Trigonal HfSeI2 from first principles

This crystal was modelled from HfSeH2 (R3m) by replacing H by I.

How was it computed?
We optimised the atoms and lattice with plane-wave HSE06 in our DFT code, keeping the symmetry. We then ran RPA@r2SCAN (VASP) on the result. For comparison we relaxed it with r2SCAN (our DFT code).

Computing times, on virtual CPUs of a shared AMD EPYC server
Method | k-points | One run
HSE06 (our DFT code) | 7×7×7 | 60 s on 6 CPUs
r2SCAN (our DFT code) | 7×7×7 | 53 s on 1 CPU
GLLB-SC (GPAW) | 7×7×7 | not given
RS-DDH (VASP) | 4×4×4 | not given
RPA@r2SCAN (VASP) | n/a | not given
One run is the wall time to compute the 4-atom cell from scratch, at fixed geometry with those k-points, plus any analysis of its bands, orbitals and charges, which differs between methods. One run of RS-DDH (VASP) leaves out the run for its permittivity. The RPA's time for a cell covers about twenty starts of its program, on the primitive cell and several k-meshes, which count as one run.

An atom moved by 0.9 Å as the cell relaxed, so its bonds may not be those that it was built with. A machine-learned potential finds that this structure, once disturbed, distorts and gains at least 487 meV per atom. Spin-orbit coupling is left out of the properties listed below, though the crystal holds I. The formation energy's elemental references include the I2 molecule. The RPA's numerical error is about 5 meV per atom in a crystal with a clear gap and 15 in one without, or at times three times that, so it doesn't resolve smaller differences.

What does the calculation predict?
Method | Band gap (eV) | Formation energy (eV/atom) | Volume per atom (Å³) | Harmonic-mean electron mass (m_e)
HSE06 | 2.43 | −0.639 | 37.53 | 1.786
r2SCAN | 1.86 | −0.693 | 36.16 | n/a
RPA@r2SCAN | n/a | −0.664 | n/a | n/a

LDA in the program GPAW disagrees on the volume per atom, giving 31.00 Å³. Local-orbital PBEsol in the program SIESTA disagrees on the volume per atom, giving 31.60 Å³.

What is known of its stability?
At 0 K, HSE06 finds it unstable against strain, though PBEsol in our DFT code finds no imaginary vibration at the zone centre.

Where are the atoms?
The crystal is trigonal (R3m). Its primitive cell in POSCAR format:
HfSeI2
1.0
2.5682 4.4482 0
-2.5682 4.4482 0
0 -2.9655 6.5699
I Se Hf
2 1 1
Direct
0.647 0.647 0.9409
0.4076 0.4076 0.2228
0.1716 0.1716 0.5147
0.0534 0.0534 0.1601